Relaxed structures: WMo3Te8

Biaxial strain was applied to WMo3Te8 in the (010) plane. Positive strain is tensile. Indices refer to the conventional cell of the ordered crystal (Imm2). On the hexagonal axes of the simpler crystal in which Mo and W aren't told apart, (010) is of the type {0001}. The atoms and the rest of the lattice relaxed, so that the only stress is the imposed one.

WMo3Te8 (Imm2), -1% biaxial strain in the (010) plane, relaxed in rev-vdW-DF2 (VASP):
{"group": "Imm2", "cell": {"a": 3.5, "b": 28.281, "c": 6.062}, "sites": [["Mo", "2a", 0, 0, 0.3327], ["Mo", "4d", 0, 0.25, 0.6666], ["Te", "4d", 0, 0.0648, 0.666], ["Te", "4d", 0, 0.1854, 0.3333], ["Te", "4d", 0, 0.3147, 0.3333], ["Te", "4d", 0, 0.4352, 0.6674], ["W", "2b", 0, 0.5, 0.3341]]}

WMo3Te8 (Imm2), +1% biaxial strain in the (010) plane, relaxed in rev-vdW-DF2 (VASP):
{"group": "Imm2", "cell": {"a": 3.57, "b": 27.994, "c": 6.184}, "sites": [["Mo", "2a", 0, 0, 0.6675], ["Mo", "4d", 0, 0.25, 0.3333], ["Te", "4d", 0, 0.0645, 0.3339], ["Te", "4d", 0, 0.1856, 0.6666], ["Te", "4d", 0, 0.3144, 0.6666], ["Te", "4d", 0, 0.4355, 0.333], ["W", "2b", 0, 0.5, 0.6659]]}

WMo3Te8 (Imm2), +2% biaxial strain in the (010) plane, relaxed in rev-vdW-DF2 (VASP):
{"group": "Imm2", "cell": {"a": 3.606, "b": 27.83, "c": 6.245}, "sites": [["Mo", "2a", 0, 0, 0.3321], ["Mo", "4d", 0, 0.25, 0.6673], ["Te", "4d", 0, 0.0644, 0.6657], ["Te", "4d", 0, 0.1857, 0.3339], ["Te", "4d", 0, 0.3143, 0.334], ["Te", "4d", 0, 0.4356, 0.6664], ["W", "2b", 0, 0.5, 0.3334]]}

WMo3Te8 (Imm2), +2% biaxial strain in the (010) plane, other dimensions held, relaxed in rev-vdW-DF2 (VASP):
{"group": "Imm2", "cell": {"a": 3.606, "b": 28.138, "c": 6.245}, "sites": [["Mo", "2a", 0, 0, 0.3322], ["Mo", "4d", 0, 0.25, 0.667], ["Te", "4d", 0, 0.0637, 0.666], ["Te", "4d", 0, 0.1863, 0.3337], ["Te", "4d", 0, 0.3137, 0.3337], ["Te", "4d", 0, 0.4362, 0.6666], ["W", "2b", 0, 0.5, 0.3338]]}
